Sr3Mn2O8 (R-3m)

This crystal was derived from Ba3Mn2O8 (R-3m) by replacing Ba by Sr.

The geometry is from r2SCAN (VASP, 520 eV cutoff) under symmetry constraints. Single-point runs followed with the hybrid HSE06 (VASP). Values from PBEsol (VASP) follow a separate relaxation.

Computing times, on virtual CPUs of a shared Intel Xeon server
Method | k-points | One run
r2SCAN (VASP) | 6×6×6 | not given
r2SCAN (GPAW) | 6×6×6 | 20 min on 8 CPUs
PBEsol (VASP) | 6×6×6 | not given
SCAN (VASP) | 6×6×6 | not given
HSE06 (VASP) | 3×3×3 | not given
One run is the wall time to compute the 13-atom cell from scratch, at fixed geometry with those k-points, plus any analysis of its bands, orbitals and charges, which differs between methods.

The formation energy's elemental references include antiferromagnetic fcc Mn. Bulk Sr3Mn2O8 was computed with parallel spins. At its relaxed geometry under PBEsol, one antiparallel start ends within 15 meV per magnetic atom, so the true order is left open.

{"space_group": "R-3m (No. 166, hexagonal axes)", "abc_angstrom": [5.528, 5.528, 20.293], "angles": [90, 90, 120], "sites": [["O", "6c", 0, 0, 0.3239], ["O", "18h", 0.167, 0.334, 0.1017], ["Mn", "6c", 0, 0, 0.4064], ["Sr", "3a", 0, 0, 0], ["Sr", "6c", 0, 0, 0.2044]]}

Mn has 4 O at 1.67 to 1.70 Å.

Property | r2SCAN | HSE06 | PBEsol
Band gap (eV) | 1.57 | 3.22 | 0.91
Formation energy (eV/atom) | −2.562 | n/a | −2.390
Spin moment per atom (μB) | 0.31 | 0.31 | 0.31
Volume per atom (Å³) | 13.77 | n/a | 13.50
Harmonic-mean electron mass (m_e) | 1.713 | n/a | 1.610
Harmonic-mean hole mass (m_e) | 2.22 | n/a | 2.07

In r2SCAN the valence edge is mainly Mn d and O p; the conduction edge is mainly Mn d and O p.

At 0 K, the machine-learned potential PET-OMat-S finds it unstable, with imaginary vibration at the zone centre (down to 70i cm⁻¹).